Relaxed structures: ZrNbAl4

One point defect at a time was put into ZrNbAl4: Al vacancy; Nb vacancy. The perfect cell has 24 atoms. Its lattice was held, and the atoms relaxed.

ZrNbAl4 (F-43m), relaxed in r2SCAN-L (VASP):
{"group": "F-43m", "cell": {"a": 7.34}, "sites": [["Al", "16e", 0.1252, 0.1252, 0.3748], ["Nb", "4d", 0.25, 0.25, 0.75], ["Zr", "4a", 0, 0, 0]]}

A neutral Al vacancy in ZrNbAl4 (F-43m), 24-atom cell, relaxed in r2SCAN (our DFT code):
{"group": "R3m", "cell": {"a": 10.413, "c": 12.753}, "sites": [["Al", "9b", 0.0006, 0.5003, 0.6246], ["Al", "9b", 0.0828, 0.1657, 0.7767], ["Al", "9b", 0.1644, 0.0822, 0.474], ["Al", "18c", 0.0831, 0.4163, 0.7918], ["Nb", "3a", 0, 0, 0.2497], ["Nb", "9b", 0.1702, 0.3405, 0.5819], ["Zr", "3a", 0, 0, 0.9968], ["Zr", "9b", 0.0062, 0.5031, 0.0021]]}

A neutral Al vacancy in ZrNbAl4 (F-43m), 24-atom cell, relaxed in PBEsol (our DFT code):
{"group": "R3m", "cell": {"a": 10.369, "c": 12.7}, "sites": [["Al", "9b", 0.0008, 0.5004, 0.6246], ["Al", "9b", 0.0828, 0.1655, 0.7745], ["Al", "9b", 0.1645, 0.0822, 0.4763], ["Al", "18c", 0.083, 0.4162, 0.7918], ["Nb", "3a", 0, 0, 0.2491], ["Nb", "9b", 0.1703, 0.3407, 0.5817], ["Zr", "3a", 0, 0, 0.9965], ["Zr", "9b", 0.0075, 0.5037, 0.0024]]}

A neutral Al vacancy in ZrNbAl4 (F-43m), 24-atom cell, relaxed in r2SCAN-L (VASP):
{"group": "R3m", "cell": {"a": 10.381, "c": 12.714}, "sites": [["Al", "9b", 0.0026, 0.5013, 0.6245], ["Al", "9b", 0.0827, 0.1654, 0.7757], ["Al", "9b", 0.1644, 0.0822, 0.4739], ["Al", "18c", 0.0828, 0.4159, 0.7922], ["Nb", "3a", 0, 0, 0.2498], ["Nb", "9b", 0.1702, 0.3404, 0.5821], ["Zr", "3a", 0, 0, 0.9971], ["Zr", "9b", 0.0066, 0.5033, 0.002]]}

A neutral Nb vacancy in ZrNbAl4 (F-43m), 24-atom cell, relaxed in r2SCAN (our DFT code):
{"group": "P-43m", "cell": {"a": 7.363}, "sites": [["Al", "4e", 0.1235, 0.1235, 0.1235], ["Al", "12i", 0.121, 0.3726, 0.3726], ["Nb", "3d", 0, 0, 0.5], ["Zr", "4e", 0.2498, 0.2498, 0.7502]]}

A neutral Nb vacancy in ZrNbAl4 (F-43m), 24-atom cell, relaxed in PBEsol (our DFT code):
{"group": "P-43m", "cell": {"a": 7.332}, "sites": [["Al", "4e", 0.1237, 0.1237, 0.1237], ["Al", "12i", 0.1213, 0.3729, 0.3729], ["Nb", "3d", 0, 0, 0.5], ["Zr", "4e", 0.2494, 0.2494, 0.7506]]}

A neutral Nb vacancy in ZrNbAl4 (F-43m), 24-atom cell, relaxed in r2SCAN-L (VASP):
{"group": "P-43m", "cell": {"a": 7.34}, "sites": [["Al", "4e", 0.1232, 0.1232, 0.1232], ["Al", "12i", 0.1206, 0.3723, 0.3723], ["Nb", "3d", 0, 0, 0.5], ["Zr", "4e", 0.2501, 0.2501, 0.7499]]}
